Monoclinic Ni2PAsS2 from first principles

The starting structure is that of NiPS (P2_13), with half of the P replaced by As in one ordered arrangement.

The geometry is from PBE (VASP, 450 eV cutoff) under symmetry constraints. Values from the machine-learned potential PET-OMat-S follow a separate relaxation.

Computing times, on virtual CPUs of a shared server
Method | k-points | One run
PBE (VASP) | 6×6×6 | 4.2 min on 2 CPUs
r2SCAN (VASP) | 6×6×6 | 3.5 min on 12 CPUs
PET-OMat-S | n/a | under 1 s on 1 CPU
One run is the wall time to compute the 12-atom cell from scratch, at fixed geometry with those k-points, plus any analysis of its bands, orbitals and charges, which differs between methods.

The density of states is a broadened average over interpolated bands, and can be 20% or more from the value at the Fermi level itself. The properties listed below are for a state with no moment on Ni. The formation energy's elemental references include orthorhombic P and the S8 molecule. The k-mesh alone can make changes of about 3% in the density of states, so its trend here is hardly resolved.

data_Ni2PAsS2
_symmetry_space_group_name_H-M 'P21'
_symmetry_Int_Tables_number 4
_cell_length_a 5.629
_cell_length_b 5.632
_cell_length_c 5.636
_cell_angle_alpha 90
_cell_angle_beta 90.2
_cell_angle_gamma 90
loop_
_atom_site_label
_atom_site_fract_x
_atom_site_fract_y
_atom_site_fract_z
P1 0.1111 0.8869 0.1363
S1 0.3838 0.3817 0.1311
S2 0.8889 0.1089 0.3585
Ni1 0.0074 0.5019 0.2405
Ni2 0.4921 0.0019 0.2402
As1 0.3794 0.1186 0.6317

Formation energy (eV/atom): PBE gives −0.342, PET-OMat-S gives −0.351
Volume per atom (Å³): PBE gives 14.89, PET-OMat-S gives 14.84
Bulk modulus (GPa): PET-OMat-S gives 106
Density of states within 0.4 eV of E_F (states/eV per atom): PBE gives 0.51

It has no band gap in PBE, and the states at the Fermi level are mainly Ni d.

At 0 K, PET-OMat-S finds no imaginary vibration at the zone centre.